Relaxed structures: Cd5B3O9F

One point defect at a time was put into Cd5B3O9F: O vacancy (site 1 of 5); Cd vacancy (next to 2 F and 4 O). The perfect cell has 36 atoms. Its lattice was held, and the atoms relaxed.

Cd5B3O9F (Cm), relaxed in r2SCAN:
{"group": "Cm", "cell": {"a": 8.041, "b": 15.892, "c": 3.431, "beta": 99.61}, "sites": [["B", "2a", 0.3582, 0, 0.6842], ["B", "4b", 0.4174, 0.3031, 0.0518], ["Cd", "2a", 0.0069, 0, 0.0072], ["Cd", "4b", 0.1145, 0.3813, 0.2938], ["Cd", "4b", 0.2366, 0.1764, 0.6344], ["F", "2a", 0.3017, 0.5, 0.4019], ["O", "2a", 0.1863, 0, 0.5869], ["O", "4b", 0.0565, 0.1448, 0.0683], ["O", "4b", 0.2621, 0.3263, 0.8456], ["O", "4b", 0.4282, 0.2272, 0.2455], ["O", "4b", 0.4443, 0.0753, 0.732]]}

A neutral O vacancy (site 1 of 5) in Cd5B3O9F (Cm), 36-atom cell, relaxed in r2SCAN:
35
Lattice="1.1738 0 -6.7602 -8.0407 0 -0.0333 -4.0204 7.9459 -0.0167" pbc="T T T"
B -7.545 3.142 -6.614
B -3.525 4.804 -6.597
O -6.434 2.322 -6.54
O -2.414 5.624 -6.524
Cd -6.417 0 -6.139
O -3.534 3.604 -5.914
O -7.554 4.342 -5.93
Cd -2.091 1.847 -5.801
Cd -6.112 6.099 -5.818
F -0.74 0 -5.649
Cd -9.404 4.97 -4.665
Cd -5.383 2.975 -4.649
B -4.511 0 -4.496
O -3.944 1.2 -4.351
O -7.965 6.746 -4.368
O -1.222 2.722 -3.911
O -5.242 5.224 -3.928
Cd -7.224 0 -3.361
O -7.013 2.304 -3.17
B -8.135 3.108 -3.233
B -4.114 4.838 -3.216
O -2.993 5.642 -3.154
O -4.146 3.615 -2.593
O -8.166 4.33 -2.609
F -1.329 0 -2.482
Cd -2.682 1.861 -2.409
Cd -6.702 6.085 -2.426
O -6.345 0 -1.275
Cd -5.923 2.81 -1.25
Cd -9.944 5.136 -1.267
B -4.991 0 -1.068
O -4.313 1.197 -0.957
O -8.333 6.749 -0.974
O -5.829 5.133 -0.554
O -1.809 2.813 -0.537

A neutral O vacancy (site 1 of 5) in Cd5B3O9F (Cm), 36-atom cell, relaxed in PBEsol:
35
Lattice="1.1652 0 -6.7451 -8.0223 0 -0.0403 -4.0112 7.9292 -0.0201" pbc="T T T"
B -7.533 3.141 -6.607
B -3.522 4.789 -6.587
O -6.421 2.314 -6.524
O -2.41 5.616 -6.503
Cd -6.4 0 -6.106
O -3.534 3.588 -5.898
O -7.545 4.341 -5.918
Cd -2.085 1.851 -5.798
Cd -6.096 6.078 -5.818
F -0.744 0 -5.668
Cd -9.392 4.961 -4.661
Cd -5.381 2.968 -4.641
B -4.503 0 -4.488
O -7.955 6.723 -4.367
O -3.944 1.206 -4.347
O -1.23 2.722 -3.912
O -5.241 5.207 -3.932
Cd -7.188 0 -3.351
O -6.998 2.295 -3.159
B -8.121 3.107 -3.235
B -4.11 4.822 -3.214
O -2.987 5.634 -3.139
O -4.143 3.596 -2.589
O -8.154 4.333 -2.609
F -1.33 0 -2.51
Cd -2.674 1.86 -2.411
Cd -6.686 6.069 -2.431
O -6.339 0 -1.262
Cd -9.923 5.127 -1.269
Cd -5.912 2.802 -1.248
B -4.979 0 -1.064
O -4.3 1.202 -0.96
O -8.311 6.727 -0.98
O -5.819 5.114 -0.569
O -1.808 2.815 -0.549

A neutral Cd vacancy (next to 2 F and 4 O) in Cd5B3O9F (Cm), 36-atom cell, spin-polarized, relaxed in r2SCAN:
35
Lattice="1.1738 0 -6.7602 -8.0407 0 -0.0333 -4.0204 7.9459 -0.0167" pbc="T T T"
B -7.54 3.233 -6.633
B -3.519 4.713 -6.617
O -6.4 2.499 -6.544
O -2.38 5.447 -6.528
O -3.608 3.495 -5.985
O -7.629 4.451 -6.002
Cd -2.002 1.85 -5.761
Cd -6.023 6.096 -5.778
F -0.87 0 -5.174
O -5.686 0 -4.685
Cd -5.369 2.72 -4.618
Cd -9.389 5.226 -4.635
B -4.361 0 -4.421
O -3.712 1.2 -4.304
O -7.733 6.746 -4.321
O -5.296 5.052 -3.954
O -1.276 2.894 -3.937
Cd 0.547 0 -3.351
O -7.113 2.328 -3.179
B -8.181 3.199 -3.243
B -4.161 4.747 -3.227
O -3.092 5.618 -3.162
O -4.177 3.545 -2.567
O -8.197 4.401 -2.584
Cd -2.629 1.912 -2.389
Cd -6.649 6.034 -2.406
F -1.445 0 -2.331
O -6.149 0 -1.554
Cd -5.942 2.644 -1.273
Cd -9.962 5.302 -1.29
B -4.877 0 -1.116
O -4.23 1.195 -0.894
O -8.25 6.751 -0.91
O -1.786 2.815 -0.522
O -5.806 5.131 -0.539

A neutral Cd vacancy (next to 2 F and 4 O) in Cd5B3O9F (Cm), 36-atom cell, spin-polarized, relaxed in PBEsol:
35
Lattice="1.1652 0 -6.7451 -8.0223 0 -0.0403 -4.0112 7.9292 -0.0201" pbc="T T T"
B -7.533 3.236 -6.633
B -3.522 4.693 -6.613
O -6.391 2.497 -6.534
O -2.38 5.432 -6.514
O -3.622 3.465 -5.996
O -7.633 4.465 -6.016
Cd -6.014 6.078 -5.77
Cd -2.002 1.851 -5.75
F -0.871 0 -5.169
O -5.672 0 -4.658
Cd -5.359 2.674 -4.62
Cd -9.37 5.255 -4.64
B -4.346 0 -4.399
O -3.682 1.205 -4.29
O -7.693 6.724 -4.31
O -5.299 5.012 -3.961
O -1.288 2.918 -3.94
Cd 0.564 0 -3.346
O -7.104 2.326 -3.174
B -8.169 3.207 -3.246
B -4.158 4.723 -3.226
O -3.093 5.603 -3.154
O -4.177 3.522 -2.558
O -8.189 4.407 -2.578
Cd -2.617 1.906 -2.389
Cd -6.628 6.023 -2.409
F -1.424 0 -2.329
O -6.147 0 -1.537
Cd -5.935 2.621 -1.272
Cd -9.946 5.308 -1.292
B -4.866 0 -1.115
O -4.214 1.199 -0.896
O -8.225 6.73 -0.916
O -1.793 2.799 -0.527
O -5.805 5.13 -0.547
